Relaxed structures: Ga3AlAs4

In Ga3AlAs4, every As atom was replaced by P or Sb. Each began in the structure of Ga3AlAs4, and the atoms and the lattice relaxed within its symmetry.

Ga3AlAs4 (P-4m2), relaxed in r2SCAN (our DFT code):
{"group": "P-4m2", "cell": {"a": 4.011, "c": 11.328}, "sites": [["Al", "1b", 0.5, 0.5, 0], ["As", "2g", 0, 0.5, 0.1249], ["As", "2g", 0, 0.5, 0.6248], ["Ga", "1c", 0.5, 0.5, 0.5], ["Ga", "2e", 0, 0, 0.2503]]}

Ga3AlAs4 (P-4m2), relaxed in N12 (VASP):
{"group": "P-4m2", "cell": {"a": 3.993, "c": 11.269}, "sites": [["Al", "1b", 0.5, 0.5, 0], ["As", "2g", 0, 0.5, 0.1239], ["As", "2g", 0, 0.5, 0.6252], ["Ga", "1c", 0.5, 0.5, 0.5], ["Ga", "2e", 0, 0, 0.2496]]}

Ga3AlAs4 (P-4m2), relaxed in optB88-vdW (VASP):
{"group": "P-4m2", "cell": {"a": 4.06, "c": 11.458}, "sites": [["Al", "1b", 0.5, 0.5, 0], ["As", "2g", 0, 0.5, 0.1239], ["As", "2g", 0, 0.5, 0.6251], ["Ga", "1c", 0.5, 0.5, 0.5], ["Ga", "2e", 0, 0, 0.2497]]}

Ga3AlAs4 (P-4m2), relaxed in r2SCAN+D4 (VASP):
{"group": "P-4m2", "cell": {"a": 3.994, "c": 11.303}, "sites": [["Al", "1b", 0.5, 0.5, 0], ["As", "2g", 0, 0.5, 0.1247], ["As", "2g", 0, 0.5, 0.6248], ["Ga", "1c", 0.5, 0.5, 0.5], ["Ga", "2e", 0, 0, 0.2503]]}

Ga3AlP4 (P-4m2), relaxed in r2SCAN (our DFT code):
{"group": "P-4m2", "cell": {"a": 3.861, "c": 10.911}, "sites": [["Al", "1b", 0.5, 0.5, 0], ["Ga", "1c", 0.5, 0.5, 0.5], ["Ga", "2e", 0, 0, 0.2506], ["P", "2g", 0, 0.5, 0.1253], ["P", "2g", 0, 0.5, 0.6247]]}

Ga3AlP4 (P-4m2), relaxed in N12 (VASP):
{"group": "P-4m2", "cell": {"a": 3.827, "c": 10.819}, "sites": [["Al", "1b", 0.5, 0.5, 0], ["Ga", "1c", 0.5, 0.5, 0.5], ["Ga", "2e", 0, 0, 0.2498], ["P", "2g", 0, 0.5, 0.1242], ["P", "2g", 0, 0.5, 0.6251]]}

Ga3AlP4 (P-4m2), relaxed in optB88-vdW (VASP):
{"group": "P-4m2", "cell": {"a": 3.89, "c": 10.986}, "sites": [["Al", "1b", 0.5, 0.5, 0], ["Ga", "1c", 0.5, 0.5, 0.5], ["Ga", "2e", 0, 0, 0.25], ["P", "2g", 0, 0.5, 0.1242], ["P", "2g", 0, 0.5, 0.625]]}

Ga3AlSb4 (P-4m2), relaxed in r2SCAN (our DFT code):
{"group": "P-4m2", "cell": {"a": 4.35, "c": 12.259}, "sites": [["Al", "1b", 0.5, 0.5, 0], ["Ga", "1c", 0.5, 0.5, 0.5], ["Ga", "2e", 0, 0, 0.251], ["Sb", "2g", 0, 0.5, 0.1261], ["Sb", "2g", 0, 0.5, 0.6245]]}

Ga3AlSb4 (P-4m2), relaxed in N12 (VASP):
{"group": "P-4m2", "cell": {"a": 4.331, "c": 12.195}, "sites": [["Al", "1b", 0.5, 0.5, 0], ["Ga", "1c", 0.5, 0.5, 0.5], ["Ga", "2e", 0, 0, 0.2502], ["Sb", "2g", 0, 0.5, 0.1248], ["Sb", "2g", 0, 0.5, 0.6249]]}

Ga3AlSb4 (P-4m2), relaxed in optB88-vdW (VASP):
{"group": "P-4m2", "cell": {"a": 4.401, "c": 12.375}, "sites": [["Al", "1b", 0.5, 0.5, 0], ["Ga", "1c", 0.5, 0.5, 0.5], ["Ga", "2e", 0, 0, 0.2506], ["Sb", "2g", 0, 0.5, 0.1254], ["Sb", "2g", 0, 0.5, 0.6247]]}

Ga3AlSb4 (P-4m2), relaxed in r2SCAN+D4 (VASP):
{"group": "P-4m2", "cell": {"a": 4.335, "c": 12.218}, "sites": [["Al", "1b", 0.5, 0.5, 0], ["Ga", "1c", 0.5, 0.5, 0.5], ["Ga", "2e", 0, 0, 0.2514], ["Sb", "2g", 0, 0.5, 0.1263], ["Sb", "2g", 0, 0.5, 0.6243]]}

Ga3AlP4 (P-4m2), held on the lattice of Ga3AlAs4, relaxed in r2SCAN (our DFT code):
{"group": "P-4m2", "cell": {"a": 4.011, "c": 11.328}, "sites": [["Al", "1b", 0.5, 0.5, 0], ["Ga", "1c", 0.5, 0.5, 0.5], ["Ga", "2e", 0, 0, 0.2503], ["P", "2g", 0, 0.5, 0.1247], ["P", "2g", 0, 0.5, 0.6248]]}

Ga3AlP4 (P-4m2), held on the lattice of Ga3AlAs4, relaxed in N12 (VASP):
{"group": "P-4m2", "cell": {"a": 3.993, "c": 11.269}, "sites": [["Al", "1b", 0.5, 0.5, 0], ["Ga", "1c", 0.5, 0.5, 0.5], ["Ga", "2e", 0, 0, 0.2495], ["P", "2g", 0, 0.5, 0.1236], ["P", "2g", 0, 0.5, 0.6252]]}

Ga3AlP4 (P-4m2), held on the lattice of Ga3AlAs4, relaxed in optB88-vdW (VASP):
{"group": "P-4m2", "cell": {"a": 4.06, "c": 11.458}, "sites": [["Al", "1b", 0.5, 0.5, 0], ["Ga", "1c", 0.5, 0.5, 0.5], ["Ga", "2e", 0, 0, 0.2495], ["P", "2g", 0, 0.5, 0.1234], ["P", "2g", 0, 0.5, 0.6252]]}
